Crystal record: InGaMo2O8 (P-3m1)

This crystal was derived from TlAlMo2O8 (P-3m1) by replacing Tl by In, then replacing Al by Ga.

Method
Structure relaxed by r2SCAN in our DFT code. Also run on that structure: the hybrid HSE06 (VASP). Relaxed separately: PBEsol (our DFT code).

Computing times, on virtual CPUs of a shared AMD EPYC server
Method | k-points | One run
r2SCAN (our DFT code) | 5×5×3 | 25 s on 1 CPU
PBEsol (our DFT code) | 5×5×3 | 16 s on 1 CPU
SCAN (VASP) | 5×5×3 | not given
TM (VASP) | 5×5×3 | not given
HSE06 (VASP) | 3×3×2 | not given
DSH (our DFT code) | 3×3×2 | 50 s on 1 CPU
One run is the wall time to compute the 12-atom cell from scratch, at fixed geometry with those k-points, plus any analysis of its bands, orbitals and charges, which differs between methods. One run of DSH (our DFT code) leaves out the run for its permittivity.

A machine-learned potential finds that this structure, once disturbed, distorts and gains at least 7 meV per atom.

Structure
The crystal is trigonal (P-3m1). Its primitive cell in POSCAR format:
InGaMo2O8
1.0
-2.8287 4.8994 0
-2.8287 -4.8994 0
0 0 7.2141
O Ga Mo In
8 1 2 1
Direct
0.3333 0.6667 0.0253
0.6667 0.3333 0.9747
0.1603 0.8397 0.339
0.8397 0.1603 0.661
0.1603 0.3207 0.339
0.8397 0.6793 0.661
0.6793 0.8397 0.339
0.3207 0.1603 0.661
0 0 0.5
0.3333 0.6667 0.2638
0.6667 0.3333 0.7362
0 0 0

Properties
Property | r2SCAN | HSE06 | PBEsol
Band gap (eV) | 3.39 | 4.12 | 3.11
Formation energy (eV/atom) | −1.936 | n/a | −1.816
Volume per atom (Å³) | 16.66 | n/a | 16.55
Bulk modulus (GPa) | n/a | n/a | 43
Harmonic-mean electron mass (m_e) | n/a | n/a | 2.199
Mean electronic permittivity | 3.59 | n/a | 3.80

In r2SCAN the valence edge is mainly In s and O p; the conduction edge is mainly Mo d and O p. Local-orbital BLYP in the program SIESTA disagrees on the volume per atom, giving 18.60 Å³. The hybrid DSH in our DFT code disagrees on the band gap, giving 5.17 eV.

Stability
At 0 K, r2SCAN finds a vibration that is very soft or unstable, though PBEsol finds no imaginary vibration at the zone centre.